Relaxed structures from a DFT study of SiGe (F-43m) with Ga on 3.7% of the Si sites (8.7×10²⁰ cm⁻³); ordered alloy, periodic array of neutral dopants, at the undoped r2SCAN lattice

They can include metastable forms, forms that only their symmetry keeps from distorting, and reference structures, such as a clean host or a free molecule. Many lattices were held, and may come from another functional.

A doped cell (GaGe27Si26), relaxed in r2SCAN on the undoped crystal's lattice:
{"group": "F-43m", "cell": {"a": 16.64}, "sites": [["Ga", "4c", 0.25, 0.25, 0.25], ["Ge", "4a", 0, 0, 0], ["Ge", "16e", 0.1663, 0.1663, 0.3337], ["Ge", "16e", 0.1667, 0.1667, 0.6667], ["Ge", "24f", 0, 0, 0.333], ["Ge", "48h", 0.0005, 0.1667, 0.1667], ["Si", "16e", 0.0833, 0.0833, 0.5833], ["Si", "16e", 0.0835, 0.0835, 0.9165], ["Si", "24g", 0.0831, 0.25, 0.75], ["Si", "48h", 0.0835, 0.0835, 0.2509]]}
